Relaxed structures: HfTaS2Se2

One point defect at a time was put into HfTaS2Se2: Se-on-S antisite (next to 3 Ta); Se vacancy (next to 3 Hf); S-on-Se antisite (next to 3 Hf). The perfect cell has 24 atoms. Its lattice was held, and the atoms relaxed.

HfTaS2Se2 (P3m1), relaxed in rVV10:
{"group": "P3m1", "cell": {"a": 3.605, "c": 12.1}, "sites": [["Hf", "1a", 0, 0, 0.9943], ["S", "1b", "1/3", "2/3", 0.3754], ["S", "1b", "1/3", "2/3", 0.8733], ["Se", "1c", "2/3", "1/3", 0.1338], ["Se", "1c", "2/3", "1/3", 0.6298], ["Ta", "1a", 0, 0, 0.4935]]}

A neutral Se-on-S antisite (next to 3 Ta) in HfTaS2Se2 (P3m1), 24-atom cell, relaxed in r2SCAN+D3(BJ):
{"group": "P3m1", "cell": {"a": 7.121, "c": 12.116}, "sites": [["Hf", "1b", "1/3", "2/3", 0.9929], ["Hf", "3d", 0.3333, 0.1667, 0.9942], ["S", "1a", 0, 0, 0.8747], ["S", "3d", 0.0007, 0.5003, 0.3793], ["S", "3d", 0.5003, 0.0006, 0.8742], ["Se", "1a", 0, 0, 0.3661], ["Se", "1c", "2/3", "1/3", 0.1311], ["Se", "1c", "2/3", "1/3", 0.6311], ["Se", "3d", 0.1662, 0.3323, 0.6284], ["Se", "3d", 0.1672, 0.3345, 0.1303], ["Ta", "1b", "1/3", "2/3", 0.4967], ["Ta", "3d", 0.339, 0.1695, 0.4961]]}

A neutral Se-on-S antisite (next to 3 Ta) in HfTaS2Se2 (P3m1), 24-atom cell, relaxed in rVV10:
{"group": "P3m1", "cell": {"a": 7.21, "c": 12.1}, "sites": [["Hf", "1b", "1/3", "2/3", 0.9919], ["Hf", "3d", 0.3333, 0.1667, 0.9937], ["S", "1a", 0, 0, 0.8728], ["S", "3d", 0.0011, 0.5005, 0.3772], ["S", "3d", 0.5004, 0.0008, 0.8721], ["Se", "1a", 0, 0, 0.364], ["Se", "1c", "2/3", "1/3", 0.1333], ["Se", "1c", "2/3", "1/3", 0.6346], ["Se", "3d", 0.166, 0.332, 0.631], ["Se", "3d", 0.1674, 0.3348, 0.1324], ["Ta", "1b", "1/3", "2/3", 0.4969], ["Ta", "3d", 0.341, 0.1705, 0.4957]]}

A neutral Se vacancy (next to 3 Hf) in HfTaS2Se2 (P3m1), 24-atom cell, relaxed in r2SCAN+D3(BJ):
{"group": "P3m1", "cell": {"a": 7.121, "c": 12.116}, "sites": [["Hf", "1c", "2/3", "1/3", 0.9952], ["Hf", "3d", 0.1639, 0.3278, 0.9936], ["S", "1b", "1/3", "2/3", 0.378], ["S", "1b", "1/3", "2/3", 0.8766], ["S", "3d", 0.3322, 0.1661, 0.377], ["S", "3d", 0.3365, 0.1683, 0.8754], ["Se", "1a", 0, 0, 0.6274], ["Se", "3d", 0.0027, 0.5013, 0.1317], ["Se", "3d", 0.5004, 0.0008, 0.6269], ["Ta", "1c", "2/3", "1/3", 0.4928], ["Ta", "3d", 0.1667, 0.3333, 0.4942]]}

A neutral Se vacancy (next to 3 Hf) in HfTaS2Se2 (P3m1), 24-atom cell, relaxed in rVV10:
{"group": "P3m1", "cell": {"a": 7.21, "c": 12.1}, "sites": [["Hf", "1c", "2/3", "1/3", 0.9959], ["Hf", "3d", 0.1646, 0.3293, 0.9934], ["S", "1b", "1/3", "2/3", 0.3758], ["S", "1b", "1/3", "2/3", 0.8762], ["S", "3d", 0.332, 0.166, 0.3745], ["S", "3d", 0.3352, 0.1676, 0.8739], ["Se", "1a", 0, 0, 0.6297], ["Se", "3d", 0.0024, 0.5012, 0.1347], ["Se", "3d", 0.5004, 0.0007, 0.6292], ["Ta", "1c", "2/3", "1/3", 0.492], ["Ta", "3d", 0.1665, 0.3329, 0.4933]]}

A neutral S-on-Se antisite (next to 3 Hf) in HfTaS2Se2 (P3m1), 24-atom cell, relaxed in r2SCAN+D3(BJ):
{"group": "P3m1", "cell": {"a": 7.121, "c": 12.116}, "sites": [["Hf", "1c", "2/3", "1/3", 0.9959], ["Hf", "3d", 0.1657, 0.3313, 0.9969], ["S", "1a", 0, 0, 0.1183], ["S", "1b", "1/3", "2/3", 0.3772], ["S", "1b", "1/3", "2/3", 0.8773], ["S", "3d", 0.3329, 0.1664, 0.3771], ["S", "3d", 0.334, 0.167, 0.8762], ["Se", "1a", 0, 0, 0.6269], ["Se", "3d", 0.0001, 0.5, 0.1331], ["Se", "3d", 0.5001, 0.0002, 0.6268], ["Ta", "1c", "2/3", "1/3", 0.4931], ["Ta", "3d", 0.1667, 0.3335, 0.4937]]}

A neutral S-on-Se antisite (next to 3 Hf) in HfTaS2Se2 (P3m1), 24-atom cell, relaxed in rVV10:
{"group": "P3m1", "cell": {"a": 7.21, "c": 12.1}, "sites": [["Hf", "1c", "2/3", "1/3", 0.9952], ["Hf", "3d", 0.1656, 0.3313, 0.9967], ["S", "1a", 0, 0, 0.1197], ["S", "1b", "1/3", "2/3", 0.3753], ["S", "1b", "1/3", "2/3", 0.8757], ["S", "3d", 0.3329, 0.1664, 0.3748], ["S", "3d", 0.334, 0.167, 0.8744], ["Se", "1a", 0, 0, 0.6296], ["Se", "3d", 0, 0.5, 0.1356], ["Se", "3d", 0.5001, 0.0001, 0.6293], ["Ta", "1c", "2/3", "1/3", 0.4927], ["Ta", "3d", 0.1666, 0.3332, 0.4932]]}
